Relaxed structures: Ta3S4

In Ta3S4, one S atom in 16 (6-fold site) was replaced by Cl or Se. All runs used one cell of 28 atoms, in which the atoms and the lattice relaxed.

Ta3S4 (P63/m), relaxed in GAM (VASP):
{"group": "P6_3/m", "cell": {"a": 9.741, "c": 3.274}, "sites": [["S", "2c", "1/3", "2/3", 0.25], ["S", "6h", 0.0612, 0.7113, 0.75], ["Ta", "6h", 0.1102, 0.4869, 0.75]]}

Cl substituting for S (6-fold site) in Ta3S4 (P63/m), 1 in 16, relaxed in r2SCAN (VASP):
{"group": "P-6", "cell": {"a": 9.714, "c": 6.679}, "sites": [["Cl", "1f", "2/3", "1/3", 0.5], ["S", "1e", "2/3", "1/3", 0], ["S", "2h", "1/3", "2/3", 0.2534], ["S", "3j", 0.069, 0.7236, 0], ["S", "3k", 0.0606, 0.7156, 0.5], ["S", "6l", 0.3536, 0.0636, 0.2482], ["Ta", "3j", 0.1105, 0.4893, 0], ["Ta", "3k", 0.1053, 0.4855, 0.5], ["Ta", "6l", 0.4765, 0.3735, 0.2372]]}

Cl substituting for S (6-fold site) in Ta3S4 (P63/m), 1 in 16, relaxed in PBEsol (VASP):
{"group": "P-6", "cell": {"a": 9.582, "c": 6.623}, "sites": [["Cl", "1e", "2/3", "1/3", 0], ["S", "1f", "2/3", "1/3", 0.5], ["S", "2h", "1/3", "2/3", 0.2469], ["S", "3j", 0.0601, 0.3441, 0], ["S", "3k", 0.0669, 0.3443, 0.5], ["S", "6l", 0.3508, 0.2882, 0.2519], ["Ta", "3j", 0.1092, 0.6235, 0], ["Ta", "3k", 0.1136, 0.6244, 0.5], ["Ta", "6l", 0.4783, 0.1073, 0.2609]]}

Cl substituting for S (6-fold site) in Ta3S4 (P63/m), 1 in 16, relaxed in GAM (VASP):
{"group": "P-6", "cell": {"a": 9.799, "c": 6.597}, "sites": [["Cl", "1f", "2/3", "1/3", 0.5], ["S", "1e", "2/3", "1/3", 0], ["S", "2h", "1/3", "2/3", 0.2544], ["S", "3j", 0.0699, 0.7212, 0], ["S", "3k", 0.0593, 0.7135, 0.5], ["S", "6l", 0.3581, 0.0622, 0.2473], ["Ta", "3j", 0.1125, 0.4929, 0], ["Ta", "3k", 0.1049, 0.4884, 0.5], ["Ta", "6l", 0.476, 0.3742, 0.2354]]}

Se substituting for S (6-fold site) in Ta3S4 (P63/m), 1 in 16, relaxed in r2SCAN (VASP):
{"group": "P-6", "cell": {"a": 9.699, "c": 6.703}, "sites": [["S", "1f", "2/3", "1/3", 0.5], ["S", "2h", "1/3", "2/3", 0.2476], ["S", "3j", 0.0613, 0.347, 0], ["S", "3k", 0.0672, 0.3466, 0.5], ["S", "6l", 0.35, 0.2891, 0.2518], ["Se", "1e", "2/3", "1/3", 0], ["Ta", "3j", 0.1092, 0.6236, 0], ["Ta", "3k", 0.1118, 0.6237, 0.5], ["Ta", "6l", 0.4802, 0.1058, 0.2587]]}

Se substituting for S (6-fold site) in Ta3S4 (P63/m), 1 in 16, relaxed in PBEsol (VASP):
{"group": "P-6", "cell": {"a": 9.596, "c": 6.64}, "sites": [["S", "1e", "2/3", "1/3", 0], ["S", "2h", "1/3", "2/3", 0.2525], ["S", "3j", 0.0674, 0.7218, 0], ["S", "3k", 0.0607, 0.7145, 0.5], ["S", "6l", 0.3498, 0.0606, 0.2479], ["Se", "1f", "2/3", "1/3", 0.5], ["Ta", "3j", 0.1153, 0.4894, 0], ["Ta", "3k", 0.1131, 0.4867, 0.5], ["Ta", "6l", 0.4804, 0.3711, 0.2402]]}

Se substituting for S (6-fold site) in Ta3S4 (P63/m), 1 in 16, relaxed in GAM (VASP):
{"group": "P-6", "cell": {"a": 9.805, "c": 6.576}, "sites": [["S", "1f", "2/3", "1/3", 0.5], ["S", "2h", "1/3", "2/3", 0.247], ["S", "3j", 0.0613, 0.3497, 0], ["S", "3k", 0.0687, 0.3509, 0.5], ["S", "6l", 0.3544, 0.2936, 0.2521], ["Se", "1e", "2/3", "1/3", 0], ["Ta", "3j", 0.1087, 0.6206, 0], ["Ta", "3k", 0.1132, 0.6222, 0.5], ["Ta", "6l", 0.4812, 0.1053, 0.2604]]}
